Orthorhombic Cu2HgSnTe4 from first principles

This crystal was derived from Cu2HgSnTe4 (I-42m) by rearranging the Cu and Hg atoms into a pattern of space group Ama2.

The geometry is from r2SCAN (VASP, 500 eV cutoff) under symmetry constraints. Values from the hybrid HSE06 (VASP) follow a separate relaxation.

Computing times, on virtual CPUs of a shared Intel Xeon server
Method | k-points | One run
r2SCAN (VASP) | 3×3×3 | not given
r2SCAN (GPAW) | 3×3×3 | 9.6 min on 8 CPUs
M06-2X (VASP) | 2×2×2 | not given
HSE06 (VASP) | 2×2×2 | not given
One run is the wall time to compute the 16-atom cell from scratch, at fixed geometry with those k-points, plus any analysis of its bands, orbitals and charges, which differs between methods. Semilocal runs correct the energies, forces and stresses of HSE06 (VASP) for a coarse k-mesh, and a single run's time leaves them out.

Spin-orbit coupling is left out of the properties listed below, though the crystal holds Hg and Te. The HSE06 k-mesh is coarse, which can put its gap about 0.1 eV off.

The crystal is orthorhombic (Ama2). Its primitive cell in extended XYZ format, in Å:
16
Lattice="3.1223 3.1223 -6.2548 3.1223 3.1223 6.2548 6.1972 -6.1972 0" pbc="T T T"
Cu 3.11 0.012 3.048
Cu 6.209 -3.087 3.048
Cu 0.069 0.069 -0.012
Cu 6.152 -0.045 -0.012
Hg 6.209 -3.087 -3.011
Hg 3.11 0.012 -3.011
Sn 3.063 3.063 0.011
Sn 3.158 -3.039 0.011
Te 4.899 1.601 -1.575
Te 7.742 -1.753 4.68
Te 1.451 1.451 1.679
Te 7.68 1.483 1.434
Te 7.798 -1.298 -1.575
Te 4.444 1.545 4.68
Te 4.785 4.785 1.434
Te 4.77 -1.427 1.679

At 0 K, the machine-learned potential SevenNet-l3i5 finds no imaginary vibration at the zone centre. In r2SCAN another ordering, of space group Fmm2, lies 12 meV/atom lower.

Property | r2SCAN | HSE06
Band gap (eV) | 0.00 | 0.46
Formation energy (eV/atom) | −0.179 | −0.263
Volume per atom (Å³) | 30.26 | 30.37

It has no band gap in r2SCAN. M06-2X typically makes a semiconductor's gap 2.3 eV too wide. The hybrid M06-2X in the program VASP disagrees on the band gap, giving 2.83 eV. Local-orbital BLYP in the program SIESTA disagrees on the volume per atom, giving 33.23 Å³. mBJ in the program VASP has no result, as it failed a test of convergence.

A sample of this composition has been made, with a cell that fits I-42m (quoted by Sarmadian et al., 2016).